Relaxed structures: SiC

In SiC, every Si atom was replaced by Sn, Hf or W. Each began in the structure of SiC, and the atoms and the lattice relaxed within its symmetry.

HfC (P63mc), relaxed in PBEsol:
{"group": "P6_3mc", "cell": {"a": 3.573, "c": 22.444}, "sites": [["C", "2a", 0, 0, 0.0954], ["C", "2b", "1/3", "2/3", 0.3436], ["C", "2b", "1/3", "2/3", 0.7231], ["C", "2b", "1/3", "2/3", 0.9683], ["Hf", "2a", 0, 0, 0.4986], ["Hf", "2b", "1/3", "2/3", 0.249], ["Hf", "2b", "1/3", "2/3", 0.6263], ["Hf", "2b", "1/3", "2/3", 0.8717]]}
